Cubic Ti4Ru8SnGe3 from first principles

This crystal was modelled from TiRu2Ge (Fm-3m) by replacing 25% of the Ge by Sn in an ordered pattern.

r2SCAN: meta-GGA DFT (VASP), gave the structure
HSE06: hybrid DFT (VASP), at the r2SCAN geometry
PBEsol: plane-wave DFT (VASP), relaxed for itself
PET-MAD-S 1.6: machine-learned potential, relaxed for itself

Computing times, on virtual CPUs of a shared Intel Xeon server
Method | k-points | One run
r2SCAN (VASP) | 6×6×6 | not given
r2SCAN (GPAW) | 6×6×6 | 12 min on 8 CPUs
PBEsol (VASP) | 6×6×6 | not given
HSE06 (VASP) | 3×3×3 | not given
PET-MAD-S 1.6 | n/a | under 1 s on 1 CPU
One run is the wall time to compute the 16-atom cell from scratch, at fixed geometry with those k-points, plus any analysis of its bands, orbitals and charges, which differs between methods.

{"space_group": "Pm-3m (No. 221)", "abc_angstrom": [6.102, 6.102, 6.102], "angles": [90, 90, 90], "sites": [["Ti", "1a", 0, 0, 0], ["Ti", "3c", 0, 0.5, 0.5], ["Sn", "1b", 0.5, 0.5, 0.5], ["Ge", "3d", 0, 0, 0.5], ["Ru", "8g", 0.2461, 0.2461, 0.2461]]}

Method | Band gap (eV) | Formation energy (eV/atom) | Volume per atom (Å³) | Bulk modulus (GPa)
r2SCAN | 0.12 | −0.729 | 14.20 | n/a
HSE06 | 0.77 | n/a | n/a | n/a
PBEsol | 0.00 | −0.675 | 13.96 | n/a
PET-MAD-S 1.6 | n/a | −0.748 | 14.20 | 204

The r2SCAN gap is so narrow that the bands may be crossed or inverted.

At 0 K, PET-MAD-S 1.6 finds no imaginary vibration at the zone centre. Its r2SCAN energy of mixing from TiRu2Ge and TiRu2Sn in the Fm-3m structure is +13 meV/atom.